Trigonal Mo4Ge3Sn from first principles

This crystal was built from Si4Ge3Sn (R3m; itself made from Si by substitution) by replacing Si by Mo.

Structure relaxed by PBE in the program VASP. Relaxed separately: the machine-learned potential PET-MAD-S 1.6.

Computing times, on virtual CPUs of a shared server
Method | k-points | One run
PBE (VASP) | 10×10×10 | 2.7 min on 6 CPUs
SCAN (VASP) | 10×10×10 | 3.5 min on 4 CPUs
PET-MAD-S 1.6 | n/a | under 1 s on 1 CPU
One run is the wall time to compute the 8-atom cell from scratch, at fixed geometry with those k-points, plus any analysis of its bands, orbitals and charges, which differs between methods.

An atom moved by 1.1 Å as the cell relaxed, so its bonds may not be those that it was built with. The cell's proportions changed by 62% as it relaxed. A machine-learned potential finds that this structure, once disturbed, distorts and gains at least 151 meV per atom. The density of states is a broadened average over interpolated bands, and can be 20% or more from the value at the Fermi level itself.

data_Mo4Ge3Sn
_symmetry_space_group_name_H-M 'R3m'
_symmetry_Int_Tables_number 160
_cell_length_a 4.347
_cell_length_b 4.347
_cell_length_c 26.321
_cell_angle_alpha 90
_cell_angle_beta 90
_cell_angle_gamma 120
loop_
_atom_site_label
_atom_site_fract_x
_atom_site_fract_y
_atom_site_fract_z
Mo1 0 0 0.7957
Mo2 0 0 0.2675
Mo3 0 0 0.3601
Mo4 0 0 0.5496
Ge1 0 0 0.8967
Ge2 0 0 0.1649
Ge3 0 0 0.6503
Sn1 0 0 0.0652

Method | Formation energy (eV/atom) | Volume per atom (Å³) | Bulk modulus (GPa) | Density of states at E_F (states/eV per atom)
PBE | 0.341 | 17.95 | n/a | 0.72
PET-MAD-S 1.6 | 0.357 | 17.79 | 127 | n/a

It has no band gap in PBE, and the states at the Fermi level are mainly Mo d.

At 0 K, PET-MAD-S 1.6 finds it unstable, with imaginary vibration in a supercell of 32 atoms (down to 64i cm⁻¹). In PBE it is unstable against its elements.